Relaxed structures: NbMoCN

Biaxial strain was applied to NbMoCN in the (0001) plane. Positive strain is tensile. The atoms and the rest of the lattice relaxed, so that the only stress is the imposed one.

NbMoCN (R3m), -1% biaxial strain in the (0001) plane, relaxed in PBE (VASP):
{"group": "R3m", "cell": {"a": 3.105, "c": 15.478}, "sites": [["C", "3a", 0, 0, 0.9974], ["Mo", "3a", 0, 0, 0.2631], ["N", "3a", 0, 0, 0.4943], ["Nb", "3a", 0, 0, 0.7452]]}

NbMoCN (R3m), -2% biaxial strain in the (0001) plane, relaxed in PBE (VASP):
{"group": "R3m", "cell": {"a": 3.074, "c": 15.628}, "sites": [["C", "3a", 0, 0, 0.0025], ["Mo", "3a", 0, 0, 0.7368], ["N", "3a", 0, 0, 0.506], ["Nb", "3a", 0, 0, 0.2547]]}

NbMoCN (R3m), -3% biaxial strain in the (0001) plane, relaxed in PBE (VASP):
{"group": "R3m", "cell": {"a": 3.042, "c": 15.779}, "sites": [["C", "3a", 0, 0, 0.0024], ["Mo", "3a", 0, 0, 0.737], ["N", "3a", 0, 0, 0.5061], ["Nb", "3a", 0, 0, 0.2545]]}

NbMoCN (R3m), -3% biaxial strain in the (0001) plane, other dimensions held, relaxed in PBE (VASP):
{"group": "R3m", "cell": {"a": 3.042, "c": 15.334}, "sites": [["C", "3a", 0, 0, 0.0024], ["Mo", "3a", 0, 0, 0.7386], ["N", "3a", 0, 0, 0.5044], ["Nb", "3a", 0, 0, 0.2545]]}
